Relaxed structures: AgAuPdSn

Films of AgAuPdSn with (110) faces were cut to different thicknesses. Each has the bulk's composition, and bare surfaces. The in-plane lattice was held at the bulk's, and all atoms relaxed.

AgAuPdSn (F-43m), relaxed in PBEsol:
{"group": "F-43m", "cell": {"a": 6.514}, "sites": [["Ag", "4c", 0.25, 0.25, 0.25], ["Au", "4b", 0, 0, 0.5], ["Pd", "4a", 0, 0, 0], ["Sn", "4d", 0.25, 0.25, 0.75]]}

AgAuPdSn (F-43m), relaxed in r2SCAN+rVV10:
{"group": "F-43m", "cell": {"a": 6.535}, "sites": [["Ag", "4c", 0.25, 0.25, 0.25], ["Au", "4b", 0, 0, 0.5], ["Pd", "4a", 0, 0, 0], ["Sn", "4d", 0.25, 0.25, 0.75]]}

The (110) surface of AgAuPdSn (F-43m), 4.6 Å film, relaxed in r2SCAN:
8
Lattice="6.5723 0 0 0 4.6473 0 0 0 15.3032" pbc="T T F"
Ag 4.872 0 6.251
Sn 1.714 0 6.438
Au 0.067 2.324 6.597
Pd 3.205 2.324 6.798
Pd 6.491 0 8.505
Au 3.353 0 8.707
Sn 5 2.324 8.865
Ag 1.586 2.324 9.052

The (110) surface of AgAuPdSn (F-43m), 4.6 Å film, relaxed in PBEsol:
8
Lattice="6.5143 0 0 0 4.6063 0 0 0 15.3032" pbc="T T F"
Ag 4.832 0 6.301
Sn 1.7 0 6.424
Au 0.031 2.303 6.591
Pd 3.208 2.303 6.787
Pd 6.465 0 8.516
Au 3.288 0 8.712
Sn 4.957 2.303 8.88
Ag 1.575 2.303 9.003

The (110) surface of AgAuPdSn (F-43m), 4.6 Å film, relaxed in r2SCAN+rVV10:
8
Lattice="6.5346 0 0 0 4.6207 0 0 0 15.3032" pbc="T T F"
Ag 4.847 0 6.259
Sn 1.703 0 6.428
Au 0.056 2.31 6.599
Pd 3.197 2.31 6.794
Pd 6.464 0 8.509
Au 3.323 0 8.704
Sn 4.97 2.31 8.875
Ag 1.579 2.31 9.044

The (110) surface of AgAuPdSn (F-43m), 9.2 Å film, relaxed in r2SCAN:
16
Lattice="6.5723 0 0 0 4.6473 0 0 0 19.9095" pbc="T T F"
Sn 1.702 0 6.145
Ag 4.929 0 6.345
Au 0.194 2.324 6.647
Pd 3.143 2.324 6.77
Pd 0.078 0 8.53
Au 3.131 0 8.563
Sn 4.93 2.324 8.817
Ag 1.61 2.324 9.159
Ag 4.896 0 10.751
Sn 1.644 0 11.093
Au 6.417 2.324 11.346
Pd 3.364 2.324 11.379
Pd 6.429 0 13.139
Au 3.481 0 13.263
Ag 1.643 2.324 13.565
Sn 4.988 2.324 13.764

The (110) surface of AgAuPdSn (F-43m), 9.2 Å film, relaxed in PBEsol:
16
Lattice="6.5143 0 0 0 4.6063 0 0 0 19.9095" pbc="T T F"
Sn 1.688 0 6.167
Ag 4.886 0 6.386
Au 0.171 2.303 6.675
Pd 3.123 2.303 6.788
Pd 0.081 0 8.555
Au 3.112 0 8.578
Sn 4.883 2.303 8.845
Ag 1.598 2.303 9.146
Ag 4.855 0 10.763
Sn 1.626 0 11.065
Au 6.37 2.303 11.331
Pd 3.338 2.303 11.354
Pd 6.38 0 13.121
Au 3.428 0 13.235
Ag 1.629 2.303 13.523
Sn 4.945 2.303 13.743

The (110) surface of AgAuPdSn (F-43m), 9.2 Å film, relaxed in r2SCAN+rVV10:
16
Lattice="6.5346 0 0 0 4.6207 0 0 0 19.9095" pbc="T T F"
Sn 1.691 0 6.158
Ag 4.903 0 6.352
Au 0.18 2.31 6.664
Pd 3.135 2.31 6.777
Pd 0.073 0 8.546
Au 3.122 0 8.569
Sn 4.899 2.31 8.835
Ag 1.602 2.31 9.152
Ag 4.869 0 10.758
Sn 1.631 0 11.075
Au 6.389 2.31 11.34
Pd 3.34 2.31 11.363
Pd 6.402 0 13.132
Au 3.448 0 13.246
Ag 1.636 2.31 13.558
Sn 4.958 2.31 13.752

The (110) surface of AgAuPdSn (F-43m), 13.8 Å film, relaxed in r2SCAN:
24
Lattice="6.5723 0 0 0 4.6473 0 0 0 24.5158" pbc="T T F"
Sn 1.714 0 6.123
Ag 4.956 0 6.278
Au 0.168 2.324 6.576
Pd 3.187 2.324 6.667
Pd 0.068 0 8.51
Au 3.193 0 8.508
Sn 4.933 2.324 8.776
Ag 1.632 2.324 9.031
Ag 4.893 0 10.781
Sn 1.622 0 10.922
Au 6.55 2.324 11.329
Pd 3.234 2.324 11.377
Pd 6.52 0 13.139
Au 3.264 0 13.186
Sn 4.908 2.324 13.594
Ag 1.607 2.324 13.734
Ag 4.918 0 15.484
Sn 1.647 0 15.74
Pd 3.354 2.324 16.006
Au 6.479 2.324 16.008
Pd 6.473 0 17.848
Au 3.454 0 17.94
Ag 1.669 2.324 18.238
Sn 5 2.324 18.393

The (110) surface of AgAuPdSn (F-43m), 13.8 Å film, relaxed in PBEsol:
24
Lattice="6.5143 0 0 0 4.6063 0 0 0 24.5158" pbc="T T F"
Sn 1.699 0 6.178
Ag 4.898 0 6.336
Au 0.134 2.303 6.624
Pd 3.175 2.303 6.728
Pd 0.057 0 8.54
Au 3.17 0 8.558
Sn 4.89 2.303 8.851
Ag 1.604 2.303 9.046
Ag 4.87 0 10.819
Sn 1.604 0 10.921
Au 6.496 2.303 11.348
Pd 3.232 2.303 11.353
Au 3.239 0 13.168
Pd 6.489 0 13.163
Sn 4.861 2.303 13.595
Ag 1.613 2.303 13.697
Ag 4.861 0 15.47
Sn 1.633 0 15.665
Pd 3.314 2.303 15.976
Au 6.427 2.303 15.958
Pd 6.433 0 17.787
Au 3.391 0 17.892
Ag 1.641 2.303 18.18
Sn 4.956 2.303 18.338

The (110) surface of AgAuPdSn (F-43m), 13.8 Å film, relaxed in r2SCAN+rVV10:
24
Lattice="6.5346 0 0 0 4.6207 0 0 0 24.5158" pbc="T T F"
Sn 1.702 0 6.156
Ag 4.924 0 6.302
Au 0.149 2.31 6.609
Pd 3.181 2.31 6.697
Pd 0.057 0 8.539
Au 3.18 0 8.537
Sn 4.901 2.31 8.817
Ag 1.619 2.31 9.041
Ag 4.871 0 10.808
Sn 1.613 0 10.927
Au 6.511 2.31 11.33
Pd 3.232 2.31 11.36
Au 3.244 0 13.185
Pd 6.499 0 13.155
Sn 4.881 2.31 13.588
Ag 1.604 2.31 13.708
Ag 4.886 0 15.475
Sn 1.634 0 15.699
Pd 3.324 2.31 15.976
Au 6.448 2.31 15.979
Pd 6.448 0 17.818
Au 3.417 0 17.907
Ag 1.657 2.31 18.214
Sn 4.969 2.31 18.36

The (110) surface of AgAuPdSn (F-43m), 18.4 Å film, relaxed in r2SCAN:
32
Lattice="6.5723 0 0 0 4.6473 0 0 0 29.1221" pbc="T T F"
Sn 1.711 0 6.076
Ag 4.956 0 6.261
Au 0.175 2.324 6.537
Pd 3.173 2.324 6.632
Pd 0.078 0 8.485
Au 3.179 0 8.48
Sn 4.935 2.324 8.71
Ag 1.626 2.324 9.001
Ag 4.916 0 10.733
Sn 1.625 0 10.911
Pd 3.328 2.324 11.262
Au 6.498 2.324 11.273
Au 3.339 0 13.131
Pd 6.492 0 13.136
Ag 1.635 2.324 13.566
Sn 4.912 2.324 13.608
Sn 1.626 0 15.514
Ag 4.921 0 15.556
Au 0.053 2.324 15.992
Pd 3.206 2.324 15.986
Au 3.212 0 17.849
Pd 0.042 0 17.86
Sn 4.911 2.324 18.211
Ag 1.63 2.324 18.389
Ag 4.912 0 20.122
Sn 1.649 0 20.412
Pd 3.365 2.324 20.637
Au 6.465 2.324 20.642
Pd 6.46 0 22.491
Au 3.461 0 22.585
Ag 1.67 2.324 22.861
Sn 4.998 2.324 23.046

The (110) surface of AgAuPdSn (F-43m), 18.4 Å film, relaxed in PBEsol:
32
Lattice="6.5143 0 0 0 4.6063 0 0 0 29.1221" pbc="T T F"
Sn 1.696 0 6.144
Ag 4.906 0 6.338
Au 0.151 2.303 6.605
Pd 3.16 2.303 6.704
Pd 0.073 0 8.537
Au 3.155 0 8.539
Sn 4.892 2.303 8.794
Ag 1.608 2.303 9.038
Ag 4.876 0 10.78
Sn 1.61 0 10.931
Pd 3.301 2.303 11.29
Au 6.444 2.303 11.305
Au 3.306 0 13.141
Pd 6.444 0 13.152
Ag 1.622 2.303 13.575
Sn 4.871 2.303 13.632
Sn 1.614 0 15.49
Ag 4.879 0 15.547
Au 0.049 2.303 15.981
Pd 3.187 2.303 15.97
Pd 0.044 0 17.833
Au 3.187 0 17.817
Sn 4.867 2.303 18.191
Ag 1.619 2.303 18.342
Ag 4.865 0 20.084
Sn 1.635 0 20.329
Pd 3.33 2.303 20.585
Au 6.413 2.303 20.583
Pd 6.417 0 22.418
Au 3.408 0 22.517
Ag 1.649 2.303 22.784
Sn 4.953 2.303 22.978

The (110) surface of AgAuPdSn (F-43m), 18.4 Å film, relaxed in r2SCAN+rVV10:
32
Lattice="6.5346 0 0 0 4.6207 0 0 0 29.1221" pbc="T T F"
Sn 1.7 0 6.119
Ag 4.928 0 6.298
Au 0.16 2.31 6.584
Pd 3.167 2.31 6.671
Pd 0.069 0 8.53
Au 3.169 0 8.519
Sn 4.904 2.31 8.76
Ag 1.618 2.31 9.023
Ag 4.886 0 10.773
Sn 1.617 0 10.929
Pd 3.304 2.31 11.275
Au 6.466 2.31 11.287
Au 3.31 0 13.151
Pd 6.468 0 13.155
Ag 1.626 2.31 13.571
Sn 4.886 2.31 13.607
Sn 1.618 0 15.515
Ag 4.893 0 15.551
Au 0.042 2.31 15.972
Pd 3.2 2.31 15.967
Pd 0.037 0 17.847
Au 3.199 0 17.835
Sn 4.885 2.31 18.193
Ag 1.619 2.31 18.349
Ag 4.885 0 20.099
Sn 1.637 0 20.362
Pd 3.336 2.31 20.592
Au 6.436 2.31 20.603
Au 3.428 0 22.538
Pd 6.435 0 22.451
Ag 1.661 2.31 22.824
Sn 4.967 2.31 23.003
